Relaxed structures: YScAlN3

In YScAlN3, one Sc atom in 4 (site 2 of 2) was replaced by Ti or Zr. All runs used one cell of 24 atoms, in which the atoms and the lattice relaxed.

Ti substituting for Sc (site 2 of 2) in YScAlN3 (P1), 1 in 4, relaxed in r2SCAN (VASP):
24
Lattice="6.3097 -0.0003 0.0003 3.1547 -1.7589 -5.223 -1.5778 8.216 0.0026" pbc="T T T"
N 4.745 -0.063 -4.706
N 7.876 -0.075 -4.699
Al 3.156 1.33 -4.355
Al 6.311 1.198 -4.278
N 4.684 2.771 -4.046
N 7.931 2.765 -4.049
Sc 6.311 4.25 -3.54
Ti 3.155 4.366 -3.507
N 1.628 5.704 -3.01
N 4.678 5.698 -3.006
Sc 3.151 7.289 -2.601
Sc 6.315 7.275 -2.6
N 3.148 0.589 -2.28
N 6.314 0.6 -2.296
Y 1.591 2.255 -1.77
Y 4.718 2.258 -1.768
N 3.154 3.876 -1.267
N -0.001 3.85 -1.201
Al 1.582 5.122 -0.789
Al 4.724 5.131 -0.791
N 3.161 6.538 -0.457
N -0.004 6.526 -0.389
Y 0.001 0.009 -0.005
Y 1.579 8.197 -0.005

Ti substituting for Sc (site 2 of 2) in YScAlN3 (P1), 1 in 4, relaxed in PBEsol (VASP) (doubtful: it relaxed to a cell whose proportions differ from the given one's by over 8%):
24
Lattice="6.2846 -0.0002 0.0005 3.1419 -1.7448 -5.189 -1.5714 8.1693 -0.0037" pbc="T T T"
N 4.723 -0.066 -4.675
N 7.847 -0.078 -4.668
Al 6.285 1.208 -4.261
Al 3.143 1.314 -4.319
N 4.665 2.763 -4.018
N 7.899 2.758 -4.021
Sc 6.285 4.229 -3.521
Ti 3.142 4.337 -3.494
N 1.623 5.672 -2.992
N 4.658 5.669 -2.989
Sc 0.004 7.235 -2.585
Sc 3.14 7.247 -2.587
N 3.135 0.584 -2.261
N 6.29 0.593 -2.272
Y 1.582 2.241 -1.759
Y 4.702 2.243 -1.757
N 3.141 3.848 -1.265
N -0.001 3.83 -1.212
Al 1.576 5.105 -0.805
Al 4.706 5.11 -0.806
N 3.147 6.507 -0.46
N -0.003 6.494 -0.388
Y 0 0.009 -0.001
Y 1.573 8.155 -0.007

Zr substituting for Sc (site 2 of 2) in YScAlN3 (P1), 1 in 4, relaxed in r2SCAN (VASP):
24
Lattice="6.3569 -0.0016 0.0002 3.1787 -1.7642 -5.2444 -1.5913 8.2754 -0.0099" pbc="T T T"
N 4.77 -0.066 -4.724
N 7.945 -0.069 -4.72
Al 3.179 1.276 -4.343
Al 6.355 1.273 -4.322
N 4.764 2.766 -4.069
N 7.947 2.764 -4.069
Zr 3.177 4.324 -3.543
Sc 6.355 4.31 -3.544
N 1.599 5.786 -3.017
N 4.755 5.784 -3.016
Sc 3.175 7.369 -2.631
Sc 6.357 7.354 -2.629
N 3.176 0.616 -2.3
N 6.357 0.615 -2.304
Y 1.581 2.251 -1.747
Y 4.775 2.255 -1.748
N -0.001 3.883 -1.216
N 3.177 3.876 -1.245
Al 1.598 5.172 -0.835
Al 4.756 5.173 -0.836
N -0.001 6.592 -0.455
N 3.178 6.582 -0.475
Y 3.188 -0.001 -0.01
Y 6.348 -0.005 -0.008

Zr substituting for Sc (site 2 of 2) in YScAlN3 (P1), 1 in 4, relaxed in PBEsol (VASP) (doubtful: it relaxed to a cell whose proportions differ from the given one's by over 8%):
24
Lattice="6.3307 -0.0013 0.0007 3.1652 -1.7486 -5.2108 -1.5844 8.2277 -0.0184" pbc="T T T"
N 4.75 -0.07 -4.692
N 7.913 -0.072 -4.689
Al 3.166 1.272 -4.317
Al 6.329 1.276 -4.3
N 4.745 2.755 -4.042
N 7.913 2.754 -4.042
Zr 3.163 4.297 -3.526
Sc 6.329 4.287 -3.528
N 1.591 5.757 -3.002
N 4.737 5.756 -3.001
Sc 3.163 7.328 -2.619
Sc 6.33 7.315 -2.617
N 3.163 0.61 -2.277
N 6.331 0.608 -2.279
Y 1.574 2.237 -1.737
Y 4.756 2.241 -1.737
N -0.001 3.859 -1.222
N 3.164 3.851 -1.25
Al 1.589 5.156 -0.852
Al 4.739 5.155 -0.852
N -0.001 6.561 -0.462
N 3.164 6.55 -0.479
Y 3.174 0.001 -0.006
Y 4.738 8.223 -0.022
